Relaxed structures: RuCu2

Films of RuCu2 with (001) faces were cut to different thicknesses. Each has the bulk's composition, and bare surfaces. The in-plane lattice was held at the bulk's, and all atoms relaxed.

The (001) surface of RuCu2 (I4/mmm), 5.8 Å film, relaxed in PBE (VASP):
3
Lattice="2.5629 0 0 0 2.5629 0 0 0 16.9612" pbc="T T F"
Cu 1.281 1.281 6.561
Ru 0 0 8.481
Cu 1.281 1.281 10.4

The (001) surface of RuCu2 (I4/mmm), 11.6 Å film, relaxed in PBE (VASP):
6
Lattice="2.5629 0 0 0 2.5629 0 0 0 22.7831" pbc="T T F"
Cu 1.281 1.281 6.57
Ru 0 0 8.489
Cu 1.281 1.281 10.469
Cu 0 0 12.314
Ru 1.281 1.281 14.295
Cu 0 0 16.213

The (001) surface of RuCu2 (I4/mmm), 17.5 Å film, relaxed in PBE (VASP):
9
Lattice="2.5629 0 0 0 2.5629 0 0 0 28.6049" pbc="T T F"
Cu 1.281 1.281 6.578
Ru 0 0 8.495
Cu 1.281 1.281 10.474
Cu 0 0 12.324
Ru 1.281 1.281 14.302
Cu 0 0 16.281
Cu 1.281 1.281 18.131
Ru 0 0 20.109
Cu 1.281 1.281 22.027
